Relaxed structures: TaNb2N3

Films of TaNb2N3 with (010) faces were cut to different thicknesses. Each has the bulk's composition, and bare surfaces. Indices refer to the conventional cell of the ordered crystal (Amm2). On the hexagonal axes of the simpler crystal in which Nb and Ta aren't told apart, (010) is of the type {11-20}. The in-plane lattice was held at the bulk's, and all atoms relaxed.

The (010) surface of TaNb2N3 (Amm2), 4.4 Å film, relaxed in PBEsol (Quantum ESPRESSO):
18
Lattice="15.2266 0 0 0 2.8613 0 0 0 15.9316" pbc="T T F"
N 4.328 0 6.622
N 9.416 0 6.639
N 14.471 0 6.649
Nb 0.736 1.431 6.589
Ta 5.799 1.431 6.587
Nb 10.884 1.431 6.584
N 1.702 0 7.966
N 6.765 0 7.966
N 11.881 0 7.966
Nb 3.392 1.431 7.966
Nb 8.48 1.431 7.966
Ta 13.554 1.431 7.966
N 4.328 0 9.309
N 9.416 0 9.293
N 14.471 0 9.283
Nb 0.736 1.431 9.343
Ta 5.799 1.431 9.345
Nb 10.884 1.431 9.347

The (010) surface of TaNb2N3 (Amm2), 5.9 Å film, relaxed in PBEsol (Quantum ESPRESSO):
24
Lattice="15.2266 0 0 0 2.8613 0 0 0 17.3974" pbc="T T F"
N 9.443 0 6.644
Nb 0.739 1.431 6.625
Ta 5.784 1.431 6.608
Nb 10.893 1.431 6.576
N 4.334 0 6.659
N 14.496 0 6.687
N 6.751 0 7.931
N 11.865 0 7.913
Nb 8.466 1.431 7.913
Ta 13.532 1.431 7.942
N 1.686 0 7.959
Nb 3.371 1.431 7.956
N 9.3 0 9.438
Nb 10.984 1.431 9.441
N 4.251 0 9.484
N 14.364 0 9.466
Nb 0.853 1.431 9.485
Ta 5.918 1.431 9.455
N 6.882 0 10.711
N 11.947 0 10.738
N 1.83 0 10.754
Nb 3.28 1.431 10.821
Nb 8.352 1.431 10.773
Ta 13.398 1.431 10.789

The (010) surface of TaNb2N3 (Amm2), 7.3 Å film, relaxed in PBEsol (Quantum ESPRESSO):
30
Lattice="15.2266 0 0 0 2.8613 0 0 0 18.8632" pbc="T T F"
N 4.358 0 6.646
Nb 0.738 1.431 6.593
Ta 5.81 1.431 6.599
Nb 10.895 1.431 6.582
N 9.447 0 6.669
N 14.492 0 6.682
N 1.695 0 7.944
N 11.869 0 7.945
Nb 3.376 1.431 7.937
Nb 8.462 1.431 7.944
Ta 13.529 1.431 7.95
N 6.757 0 7.956
N 4.207 0 9.432
N 9.272 0 9.432
N 14.335 0 9.432
Nb 0.846 1.431 9.432
Ta 5.9 1.431 9.432
Nb 10.984 1.431 9.432
N 1.695 0 10.92
N 6.757 0 10.907
N 11.869 0 10.918
Nb 3.376 1.431 10.926
Nb 8.462 1.431 10.919
Ta 13.529 1.431 10.914
N 4.358 0 12.217
N 9.447 0 12.194
N 14.492 0 12.181
Nb 0.738 1.431 12.27
Ta 5.81 1.431 12.265
Nb 10.895 1.431 12.281

The (010) surface of TaNb2N3 (Amm2), 8.8 Å film, relaxed in PBEsol (Quantum ESPRESSO):
36
Lattice="15.2266 0 0 0 2.8613 0 0 0 20.329" pbc="T T F"
N 4.36 0 6.64
Nb 0.742 1.431 6.599
Ta 5.815 1.431 6.594
Nb 10.901 1.431 6.574
N 9.454 0 6.65
N 14.495 0 6.678
Nb 3.38 1.431 7.931
Nb 8.466 1.431 7.926
Ta 13.533 1.431 7.946
N 1.696 0 7.963
N 6.759 0 7.964
N 11.872 0 7.95
N 4.22 0 9.438
N 9.283 0 9.426
N 14.343 0 9.443
Nb 0.84 1.431 9.443
Ta 5.899 1.431 9.435
Nb 10.982 1.431 9.429
N 1.67 0 10.903
N 6.73 0 10.886
N 11.833 0 10.891
Nb 3.369 1.431 10.9
Nb 8.454 1.431 10.886
Ta 13.513 1.431 10.894
N 4.258 0 12.379
N 9.309 0 12.366
N 14.373 0 12.365
Nb 0.853 1.431 12.403
Ta 5.919 1.431 12.383
Nb 10.993 1.431 12.398
N 1.84 0 13.679
N 6.881 0 13.651
N 11.974 0 13.689
Nb 8.355 1.431 13.73
Ta 13.429 1.431 13.735
Nb 3.288 1.431 13.755
